Relaxed structures: RhPdZnGa

In RhPdZnGa, every Ga atom was replaced by Al or Ge. Each began in the structure of RhPdZnGa, and the atoms and the lattice relaxed within its symmetry.

RhPdZnGa (P4mm), relaxed in BEEF-vdW (VASP):
{"group": "P4mm", "cell": {"a": 3.092, "c": 6.064}, "sites": [["Ga", "1b", 0.5, 0.5, 0.2311], ["Pd", "1a", 0, 0, 0.4879], ["Rh", "1a", 0, 0, 0], ["Zn", "1b", 0.5, 0.5, 0.7477]]}

RhPdZnGa (P4mm), relaxed in LDA (GPAW):
{"group": "P4mm", "cell": {"a": 3.007, "c": 5.851}, "sites": [["Ga", "1b", 0.5, 0.5, 0.2337], ["Pd", "1a", 0, 0, 0.49], ["Rh", "1a", 0, 0, 0.9975], ["Zn", "1b", 0.5, 0.5, 0.7454]]}

RhPdZnAl (P4mm), relaxed in BEEF-vdW (VASP):
{"group": "P4mm", "cell": {"a": 3.057, "c": 6.099}, "sites": [["Al", "1b", 0.5, 0.5, 0.2306], ["Pd", "1a", 0, 0, 0.4853], ["Rh", "1a", 0, 0, 0.0021], ["Zn", "1b", 0.5, 0.5, 0.7486]]}

RhPdZnAl (P4mm), relaxed in LDA (GPAW):
{"group": "P4mm", "cell": {"a": 2.994, "c": 5.854}, "sites": [["Al", "1b", 0.5, 0.5, 0.2331], ["Pd", "1a", 0, 0, 0.4898], ["Rh", "1a", 0, 0, 0.9977], ["Zn", "1b", 0.5, 0.5, 0.7461]]}

RhPdZnAl (P4mm), relaxed in r2SCAN+D3(BJ)-ATM (our DFT code):
{"group": "P4mm", "cell": {"a": 3.014, "c": 5.937}, "sites": [["Al", "1b", 0.5, 0.5, 0.2318], ["Pd", "1a", 0, 0, 0.4883], ["Rh", "1a", 0, 0, 0.9992], ["Zn", "1b", 0.5, 0.5, 0.7473]]}

RhPdZnGe (P4mm), relaxed in PBEsol (our DFT code):
{"group": "P4mm", "cell": {"a": 3.098, "c": 5.807}, "sites": [["Ge", "1b", 0.5, 0.5, 0.2294], ["Pd", "1a", 0, 0, 0.4936], ["Rh", "1a", 0, 0, 0.001], ["Zn", "1b", 0.5, 0.5, 0.7426]]}

RhPdZnGe (P4mm), relaxed in BEEF-vdW (VASP):
{"group": "P4mm", "cell": {"a": 3.162, "c": 5.956}, "sites": [["Ge", "1b", 0.5, 0.5, 0.227], ["Pd", "1a", 0, 0, 0.4934], ["Rh", "1a", 0, 0, 0.002], ["Zn", "1b", 0.5, 0.5, 0.7442]]}

RhPdZnGe (P4mm), relaxed in LDA (GPAW):
{"group": "P4mm", "cell": {"a": 3.075, "c": 5.745}, "sites": [["Ge", "1b", 0.5, 0.5, 0.2302], ["Pd", "1a", 0, 0, 0.4948], ["Rh", "1a", 0, 0, 0.0001], ["Zn", "1b", 0.5, 0.5, 0.7415]]}

RhPdZnGe (P4mm), relaxed in r2SCAN+D3(BJ)-ATM (our DFT code):
{"group": "P4mm", "cell": {"a": 3.104, "c": 5.82}, "sites": [["Ge", "1b", 0.5, 0.5, 0.2277], ["Pd", "1a", 0, 0, 0.4943], ["Rh", "1a", 0, 0, 0.0019], ["Zn", "1b", 0.5, 0.5, 0.7427]]}

RhPdZnAl (P4mm), held on the lattice of RhPdZnGa, relaxed in r2SCAN (our DFT code):
{"group": "P4mm", "cell": {"a": 3.04, "c": 5.952}, "sites": [["Al", "1b", 0.5, 0.5, 0.2314], ["Pd", "1a", 0, 0, 0.4882], ["Rh", "1a", 0, 0, 0.9995], ["Zn", "1b", 0.5, 0.5, 0.7476]]}

RhPdZnAl (P4mm), held on the lattice of RhPdZnGa, relaxed in PBEsol (our DFT code):
{"group": "P4mm", "cell": {"a": 3.031, "c": 5.914}, "sites": [["Al", "1b", 0.5, 0.5, 0.2322], ["Pd", "1a", 0, 0, 0.4888], ["Rh", "1a", 0, 0, 0.9987], ["Zn", "1b", 0.5, 0.5, 0.7469]]}

RhPdZnAl (P4mm), held on the lattice of RhPdZnGa, relaxed in BEEF-vdW (VASP):
{"group": "P4mm", "cell": {"a": 3.092, "c": 6.066}, "sites": [["Al", "1b", 0.5, 0.5, 0.2303], ["Pd", "1a", 0, 0, 0.4857], ["Rh", "1a", 0, 0, 0.002], ["Zn", "1b", 0.5, 0.5, 0.7486]]}

RhPdZnAl (P4mm), held on the lattice of RhPdZnGa, relaxed in LDA (GPAW):
{"group": "P4mm", "cell": {"a": 3.007, "c": 5.851}, "sites": [["Al", "1b", 0.5, 0.5, 0.2329], ["Pd", "1a", 0, 0, 0.4899], ["Rh", "1a", 0, 0, 0.9976], ["Zn", "1b", 0.5, 0.5, 0.7461]]}

RhPdZnAl (P4mm), held on the lattice of RhPdZnGa, relaxed in r2SCAN+D3(BJ)-ATM (our DFT code):
{"group": "P4mm", "cell": {"a": 3.033, "c": 5.933}, "sites": [["Al", "1b", 0.5, 0.5, 0.2316], ["Pd", "1a", 0, 0, 0.4884], ["Rh", "1a", 0, 0, 0.9992], ["Zn", "1b", 0.5, 0.5, 0.7474]]}
